Tetragonal HfSn3Te4 from first principles

This crystal was built from HfTe (P4/nmm) by replacing 75% of the Hf by Sn in an ordered pattern.

The geometry is from r2SCAN+rVV10 (our DFT code, 500 eV cutoff) under symmetry constraints. Values from rVV10 (our DFT code) follow a separate relaxation.

Computing times, on virtual CPUs of a shared AMD EPYC server
Method | k-points | One run
r2SCAN+rVV10 (our DFT code) | 7×7×7 | 2 min on 1 CPU
rVV10 (our DFT code) | 7×7×7 | 73 s on 1 CPU
r2SCAN (VASP) | 7×7×7 | not given
HSE06 (VASP) | 4×4×4 | not given
HSEsol (VASP) | 4×4×4 | not given
One run is the wall time to compute the 8-atom cell from scratch, at fixed geometry with those k-points, plus any analysis of its bands, orbitals and charges, which differs between methods.

The cell's proportions changed by 28% as it relaxed. A machine-learned potential finds that this structure, once disturbed, distorts and gains at least 101 meV per atom. The density of states is a broadened average over interpolated bands, and can be 20% or more from the value at the Fermi level itself.

Method | Formation energy (eV/atom) | Volume per atom (Å³) | Density of states within 0.4 eV of E_F (states/eV per atom)
r2SCAN+rVV10 | −0.182 | 30.53 | 0.70
rVV10 | −0.166 | 32.44 | 0.82

It has no band gap in r2SCAN+rVV10, and the states at the Fermi level are mainly Hf d and Sn p.

At 0 K, r2SCAN+rVV10 finds a vibration that is very soft or unstable.

The crystal is tetragonal (I4mm). Its primitive cell in POSCAR format:
HfSn3Te4
1.0
4.2965 -4.2965 0
4.2965 4.2965 0
-4.2965 0 6.6158
Te Sn Hf
4 3 1
Direct
0.1029 0.1029 0.7057
0.6029 0.6029 0.7057
0.3527 0.8527 0.2053
0.9195 0.4195 0.3389
0.8673 0.8673 0.2346
0.3673 0.3673 0.2346
0.6528 0.1528 0.8057
0.1347 0.6347 0.7693